Relaxed structures: YAgSi

In YAgSi, every Ag atom was replaced by Li or Zn. Each began in the structure of YAgSi, and the atoms and the lattice relaxed within its symmetry.

YLiSi (P-62m), relaxed in PBEsol (GPAW):
{"group": "P-62m", "cell": {"a": 6.939, "c": 4.206}, "sites": [["Li", "3f", 0, 0.7678, 0], ["Si", "1b", 0, 0, 0.5], ["Si", "2c", "1/3", "2/3", 0], ["Y", "3g", 0, 0.4282, 0.5]]}

YLiSi (P-62m), held on the lattice of YAgSi, relaxed in PBEsol (GPAW):
{"group": "P-62m", "cell": {"a": 6.94, "c": 4.157}, "sites": [["Li", "3f", 0, 0.7674, 0], ["Si", "1b", 0, 0, 0.5], ["Si", "2c", "1/3", "2/3", 0], ["Y", "3g", 0, 0.427, 0.5]]}
